Fe4C2AsSe (P-6m2)

This crystal was modelled from Ti4C2AsSe (P-6m2) by replacing Ti by Fe.

r2SCAN: meta-GGA DFT (our DFT code), gave the structure
HSE06: hybrid DFT (our DFT code), relaxed for itself
PBEsol: plane-wave DFT (our DFT code), relaxed for itself
PBEsol+SOC: plane-wave DFT (VASP), at the r2SCAN geometry

Computing times, on virtual CPUs of a shared AMD EPYC server
Method | k-points | One run
r2SCAN (our DFT code) | 13×13×3 | 2.1 min on 1 CPU
r2SCAN (VASP) | 13×13×3 | not given
PBEsol (our DFT code) | 13×13×3 | 70 s on 1 CPU
PBEsol+SOC (VASP) | 13×13×3 | not given
r2SCAN+rVV10 (our DFT code) | 13×13×3 | 76 s on 1 CPU
HSE06 (our DFT code) | 11×11×3 | 2.1 min on 8 CPUs
RPA@PBEsol (VASP) | n/a | not given
PBEsol+DMFT (w2dynamics) | 20×20×4 | not given
One run is the wall time to compute the 8-atom cell from scratch, at fixed geometry with those k-points, plus any analysis of its bands, orbitals and charges, which differs between methods. The RPA's time for a cell covers about twenty starts of its program, on the primitive cell and several k-meshes, which count as one run. DMFT's k-points and times are for primitive cells, which can have fewer atoms, and one run covers its bands and all the iterations of its loop.

r2SCAN tends to overstate a metal's moments. The formation energy's elemental references include diamond-cubic C. HSE06 tends to make a metal's bands too wide and its moments too large, so a GGA is often nearer to measurement. The density of states is a broadened average over interpolated bands, and can be 20% or more from the value at the Fermi level itself. Bulk Fe4C2AsSe was computed with parallel spins. At its relaxed geometry under PBEsol, the lower of two antiparallel starts ends within 15 meV per magnetic atom, so the true order is left open. That test may not hold for r2SCAN, which finds much larger moments.

Hexagonal, P-6m2 (No. 187), with a = 3.079 Å, c = 11.136 Å
C 2h (1/3, 2/3, 0.2608)
Fe 2i (2/3, 1/3, 0.3251), 2g (0, 0, 0.1629)
As 1e (2/3, 1/3, 0)
Se 1b (0, 0, 1/2)

Method | Formation energy (eV/atom) | Spin moment per atom (μB) | Volume per atom (Å³) | Density of states at E_F (states/eV per atom)
r2SCAN | 0.323 | 0.81 | 11.43 | 0.56
HSE06 | n/a | 1.41 | n/a | 0.33
PBEsol | 0.070 | 0.44 | 10.70 | 0.86
PBEsol+SOC | n/a | 0.52 | n/a | 1.01

It has no band gap in r2SCAN, and the states at the Fermi level are mainly Fe d. It has none in HSE06 either. GAM in the program VASP disagrees on the formation energy, giving 0.683 eV/atom. Dynamical mean-field theory (PBEsol+DMFT in w2dynamics; U = 6.6 eV and J = 0.82 eV on Fe d; a static U of 2 eV on As p and 3 eV on Se p) describes the paramagnet at 600 K. Such results depend on U and J, and some true Mott insulators stay metals. The paramagnet is a Fermi liquid. It has a mass enhancement of 1.9 and unscreened d moments of up to 0.9 μB.

At 0 K, the machine-learned potential MACE-MPA-0 finds it unstable, with imaginary vibration in a supercell of 32 atoms (down to 54i cm⁻¹). In r2SCAN it is unstable against its elements. The RPA's numerical error is about 5 meV per atom in a crystal with a clear gap and 15 in one without (40 in a magnetic metal), or at times three times that, so it doesn't resolve smaller differences. Its formation energies count from magnetic elements whose own energies can be 0.1 to 0.2 eV per atom off. In RPA@PBEsol (VASP), at the r2SCAN geometry and so with some strain energy, this crystal's formation energy from the elements is 0.229 eV/atom.